Relaxed structures: Zr3AlC2

In Zr3AlC2, one Al atom in 6 was replaced by Zn or Ga. All runs used one cell of 36 atoms, in which the atoms and the lattice relaxed.

Zr3AlC2 (P63/mmc), relaxed in r2SCAN+D3(BJ)-ATM:
{"group": "P6_3/mmc", "cell": {"a": 3.326, "c": 19.878}, "sites": [["Al", "2b", 0, 0, 0.25], ["C", "4f", "1/3", "2/3", 0.071], ["Zr", "2a", 0, 0, 0], ["Zr", "4f", "1/3", "2/3", 0.6306]]}

Zn substituting for Al in Zr3AlC2 (P63/mmc), 1 in 6, relaxed in r2SCAN:
{"group": "P-62m", "cell": {"a": 5.78, "c": 19.888}, "sites": [["Al", "1a", 0, 0, 0], ["Al", "2c", "1/3", "2/3", 0], ["Al", "2d", "1/3", "2/3", 0.5], ["C", "6i", 0, 0.3332, 0.1796], ["C", "6i", 0, 0.6656, 0.322], ["Zn", "1b", 0, 0, 0.5], ["Zr", "2e", 0, 0, 0.2506], ["Zr", "4h", "1/3", "2/3", 0.2507], ["Zr", "6i", 0, 0.3324, 0.3815], ["Zr", "6i", 0, 0.6665, 0.1199]]}

Zn substituting for Al in Zr3AlC2 (P63/mmc), 1 in 6, relaxed in PBEsol:
{"group": "P-62m", "cell": {"a": 5.731, "c": 19.742}, "sites": [["Al", "1b", 0, 0, 0.5], ["Al", "2c", "1/3", "2/3", 0], ["Al", "2d", "1/3", "2/3", 0.5], ["C", "6i", 0, 0.3332, 0.3202], ["C", "6i", 0, 0.6656, 0.1783], ["Zn", "1a", 0, 0, 0], ["Zr", "2e", 0, 0, 0.2494], ["Zr", "4h", "1/3", "2/3", 0.2494], ["Zr", "6i", 0, 0.3327, 0.1188], ["Zr", "6i", 0, 0.6666, 0.3799]]}

Zn substituting for Al in Zr3AlC2 (P63/mmc), 1 in 6, relaxed in r2SCAN+D3(BJ)-ATM:
{"group": "P-62m", "cell": {"a": 5.764, "c": 19.823}, "sites": [["Al", "1b", 0, 0, 0.5], ["Al", "2c", "1/3", "2/3", 0], ["Al", "2d", "1/3", "2/3", 0.5], ["C", "6i", 0, 0.3332, 0.3205], ["C", "6i", 0, 0.6656, 0.178], ["Zn", "1a", 0, 0, 0], ["Zr", "2e", 0, 0, 0.2494], ["Zr", "4h", "1/3", "2/3", 0.2493], ["Zr", "6i", 0, 0.3324, 0.1182], ["Zr", "6i", 0, 0.6665, 0.3803]]}

Zn substituting for Al in Zr3AlC2 (P63/mmc), 1 in 6, relaxed in HSE06:
{"group": "P-62m", "cell": {"a": 5.757, "c": 19.861}, "sites": [["Al", "1a", 0, 0, 0], ["Al", "2c", "1/3", "2/3", 0], ["Al", "2d", "1/3", "2/3", 0.5], ["C", "6i", 0, 0.3343, 0.3214], ["C", "6i", 0, 0.6668, 0.1794], ["Zn", "1b", 0, 0, 0.5], ["Zr", "2e", 0, 0, 0.2503], ["Zr", "4h", "1/3", "2/3", 0.2503], ["Zr", "6i", 0, 0.3334, 0.1202], ["Zr", "6i", 0, 0.6674, 0.3805]]}

Ga substituting for Al in Zr3AlC2 (P63/mmc), 1 in 6, relaxed in r2SCAN:
{"group": "P-62m", "cell": {"a": 5.779, "c": 19.874}, "sites": [["Al", "1a", 0, 0, 0], ["Al", "2c", "1/3", "2/3", 0], ["Al", "2d", "1/3", "2/3", 0.5], ["C", "6i", 0, 0.3335, 0.322], ["C", "6i", 0, 0.6666, 0.1797], ["Ga", "1b", 0, 0, 0.5], ["Zr", "2e", 0, 0, 0.2508], ["Zr", "4h", "1/3", "2/3", 0.2508], ["Zr", "6i", 0, 0.3333, 0.12], ["Zr", "6i", 0, 0.6675, 0.3816]]}

Ga substituting for Al in Zr3AlC2 (P63/mmc), 1 in 6, relaxed in PBEsol:
{"group": "P-62m", "cell": {"a": 5.731, "c": 19.729}, "sites": [["Al", "1b", 0, 0, 0.5], ["Al", "2c", "1/3", "2/3", 0], ["Al", "2d", "1/3", "2/3", 0.5], ["C", "6i", 0, 0.3334, 0.3202], ["C", "6i", 0, 0.6665, 0.1783], ["Ga", "1a", 0, 0, 0], ["Zr", "2e", 0, 0, 0.2492], ["Zr", "4h", "1/3", "2/3", 0.2492], ["Zr", "6i", 0, 0.3324, 0.1187], ["Zr", "6i", 0, 0.6667, 0.3798]]}

Ga substituting for Al in Zr3AlC2 (P63/mmc), 1 in 6, relaxed in r2SCAN+D3(BJ)-ATM:
{"group": "P-62m", "cell": {"a": 5.764, "c": 19.808}, "sites": [["Al", "1b", 0, 0, 0.5], ["Al", "2c", "1/3", "2/3", 0], ["Al", "2d", "1/3", "2/3", 0.5], ["C", "6i", 0, 0.3334, 0.3204], ["C", "6i", 0, 0.6665, 0.178], ["Ga", "1a", 0, 0, 0], ["Zr", "2e", 0, 0, 0.2492], ["Zr", "4h", "1/3", "2/3", 0.2492], ["Zr", "6i", 0, 0.3324, 0.1182], ["Zr", "6i", 0, 0.6666, 0.3803]]}

Ga substituting for Al in Zr3AlC2 (P63/mmc), 1 in 6, relaxed in HSE06:
{"group": "P-62m", "cell": {"a": 5.756, "c": 19.829}, "sites": [["Al", "1a", 0, 0, 0], ["Al", "2c", "1/3", "2/3", 0], ["Al", "2d", "1/3", "2/3", 0.5], ["C", "6i", 0, 0.3334, 0.3217], ["C", "6i", 0, 0.6666, 0.1797], ["Ga", "1b", 0, 0, 0.5], ["Zr", "2e", 0, 0, 0.2507], ["Zr", "4h", "1/3", "2/3", 0.2506], ["Zr", "6i", 0, 0.3333, 0.1204], ["Zr", "6i", 0, 0.6673, 0.3809]]}
